In3PAs2 (Imm2)

The starting structure is that of InAs (F-43m), with 1/3 of the As replaced by P in one ordered arrangement.

VASP relaxed the cell in PBEsol, with PBE PAW potentials (P, As, In_d), a 450 eV cutoff, Gaussian smearing of 0.02 eV. That geometry also served for SCAN (VASP). A copy was also relaxed with the machine-learned potential SevenNet-0.

Computing times, on virtual CPUs of a shared server
Method | k-points | One run
PBEsol (VASP) | 6×6×6 | 2.1 min on 1 CPU
SCAN (VASP) | 6×6×6 | 9 min on 1 CPU
SevenNet-0 | n/a | under 1 s on 1 CPU
One run is the wall time to compute the 6-atom cell from scratch, at fixed geometry with those k-points, plus any analysis of its bands, orbitals and charges, which differs between methods.

The formation energy's elemental references include orthorhombic P.

The crystal is orthorhombic (Imm2). Its primitive cell in extended XYZ format, in Å:
6
Lattice="-4.2584 0 0 0 0 -6.015 2.1292 -6.3875 -3.0075" pbc="T T T"
P 0 0 -6.006
As 0 -4.265 -6.02
As -2.129 -2.122 -3.013
In -2.129 0 -4.572
In -2.129 -4.313 -4.48
In 0 -2.075 -1.473

Property | Method and value
Band gap (eV) | PBEsol gives 0.00, SCAN gives 0.25
Formation energy (eV/atom) | PBEsol gives −0.194, SevenNet-0 gives −0.224
Volume per atom (Å³) | PBEsol gives 27.27, SevenNet-0 gives 28.34
Bulk modulus (GPa) | PBEsol gives 59, SevenNet-0 gives 46
Highest TO phonon at Γ (cm⁻¹) | PBEsol gives 305, SevenNet-0 gives 287

It has no band gap in PBEsol.

The measured band gap is 0.64 eV (Li, 1974; one of 2 reports; on samples of about this composition whose sites are disordered), while PBEsol gives 0.00 eV.

At 0 K, PBEsol finds no imaginary vibration at the zone centre.